Relaxed structures: VSe2

The amount of Nb in a sheet of strained VSe2 was varied, by putting it in place of one V atom in cells of 36, 21 and 12 atoms. In each cell the atoms relaxed at a fixed lattice.

A sheet of VSe2, under +1.5% of biaxial strain in its plane, spin-polarized, not the ground state, relaxed in PBEsol (VASP):
3
Lattice="3.3143 0 0 -1.6571 2.8703 0 0 0 16.1494" pbc="T T F"
Se 1.657 0.957 6.514
V 0 0 8.075
Se 0 1.914 9.636

A sheet of VSe2, under +1.5% of biaxial strain in its plane, spin-polarized, not the ground state, relaxed in RPBE (GPAW):
3
Lattice="3.3143 0 0 -1.6571 2.8703 0 0 0 16.1494" pbc="T T F"
Se 1.657 0.957 6.465
V 0 0 8.075
Se 0 1.914 9.684

A sheet of VSe2, under +1.5% of biaxial strain in its plane, spin-polarized, not the ground state, relaxed in r2SCAN (VASP) (doubtful):
3
Lattice="3.3143 0 0 -1.6571 2.8703 0 0 0 16.1494" pbc="T T F"
Se 1.657 0.957 6.499
V 0 0 8.075
Se 0 1.914 9.65

Nb substituting for V in a sheet of VSe2, under +1.5% of biaxial strain in its plane, 8.33% Nb, spin-polarized, not the ground state, relaxed in PBEsol (VASP):
36
Lattice="9.9429 5.7405 0 -9.9429 5.7405 0 0 0 16.1494" pbc="T T F"
Se -1.735 1.001 6.485
Se 1.735 1.001 6.485
Se -6.621 3.823 6.516
Se -3.327 3.84 6.5
Se 0 3.836 6.516
Se 3.327 3.84 6.5
Se 6.621 3.823 6.516
Se -4.954 6.702 6.5
Se -1.662 6.68 6.5
Se 1.662 6.68 6.5
Se 4.954 6.702 6.5
Se 0 9.478 6.485
Nb 0 0 8.075
V -4.971 2.87 8.075
V -1.69 2.926 8.075
V 1.69 2.926 8.075
V 4.971 2.87 8.075
V -6.564 5.741 8.075
V -3.314 5.741 8.075
V 0 5.741 8.075
V 3.314 5.741 8.075
V 6.564 5.741 8.075
V -1.69 8.555 8.075
V 1.69 8.555 8.075
Se -3.322 1.918 9.633
Se 3.322 1.918 9.633
Se -4.954 4.779 9.649
Se -1.662 4.801 9.649
Se 1.662 4.801 9.649
Se 4.954 4.779 9.649
Se -3.327 7.641 9.649
Se 0 7.645 9.633
Se 3.327 7.641 9.649
Se 0 2.003 9.664
Se -8.208 4.739 9.664
Se 8.208 4.739 9.664

Nb substituting for V in a sheet of VSe2, under +1.5% of biaxial strain in its plane, 14.3% Nb, spin-polarized, not the ground state, relaxed in PBEsol (VASP):
21
Lattice="6.6286 5.7405 0 -8.2857 2.8703 0 0 0 16.1494" pbc="T T F"
Se -1.729 0.992 6.469
Se -3.314 3.827 6.491
Se -0.006 3.824 6.514
Se 3.32 3.824 6.514
Se -6.562 3.872 6.469
Se -1.651 6.618 6.469
Se 1.657 6.704 6.514
Nb 0 0 8.075
V -4.945 2.903 8.082
V -1.698 2.877 8.082
V 1.642 2.909 8.067
V -3.299 5.702 8.082
V 0.041 5.734 8.067
V 3.288 5.708 8.067
Se -3.314 1.907 9.636
Se -4.977 4.787 9.636
Se -1.651 4.787 9.636
Se -0.006 1.993 9.68
Se 4.905 4.739 9.68
Se 1.657 4.784 9.659
Se 0.072 7.619 9.68

Nb substituting for V in a sheet of VSe2, under +1.5% of biaxial strain in its plane, 25% Nb, spin-polarized, not the ground state, relaxed in PBEsol (VASP):
12
Lattice="6.6286 0 0 -3.3143 5.7405 0 0 0 16.1494" pbc="T T F"
Se 1.714 0.99 6.459
Se 4.914 0.99 6.459
Se 0 3.827 6.522
Se 3.314 3.761 6.459
Nb 0 0 8.075
V 3.314 0 8.075
V -1.657 2.87 8.075
V 1.657 2.87 8.075
Se 3.314 1.914 9.627
Se 0 1.98 9.69
Se -1.6 4.751 9.69
Se 1.6 4.751 9.69

Nb substituting for V in a sheet of VSe2, under +1.5% of biaxial strain in its plane, 25% Nb, spin-polarized, not the ground state, relaxed in RPBE (GPAW) (doubtful):
12
Lattice="6.6286 0 0 -3.3143 5.7405 0 0 0 16.1494" pbc="T T F"
Se 1.703 0.983 6.411
Se 4.925 0.983 6.411
Se 3.314 3.774 6.411
Se 0 3.827 6.47
Nb 0 0 8.075
V 3.314 0 8.075
V -1.657 2.87 8.075
V 1.657 2.87 8.075
Se 3.314 1.914 9.679
Se 0 1.967 9.739
Se -1.611 4.757 9.739
Se 1.611 4.757 9.739

Nb substituting for V in a sheet of VSe2, under +1.5% of biaxial strain in its plane, 25% Nb, spin-polarized, not the ground state, relaxed in r2SCAN (VASP) (doubtful):
12
Lattice="6.6286 0 0 -3.3143 5.7405 0 0 0 16.1494" pbc="T T F"
Se 1.706 0.985 6.438
Se 4.923 0.985 6.438
Se 3.314 3.771 6.438
Se 0 3.827 6.506
Nb 0 0 8.075
V 3.314 0 8.075
V -1.657 2.87 8.075
V 1.657 2.87 8.075
Se 3.314 1.914 9.644
Se 0 1.97 9.712
Se -1.608 4.756 9.712
Se 1.608 4.756 9.712
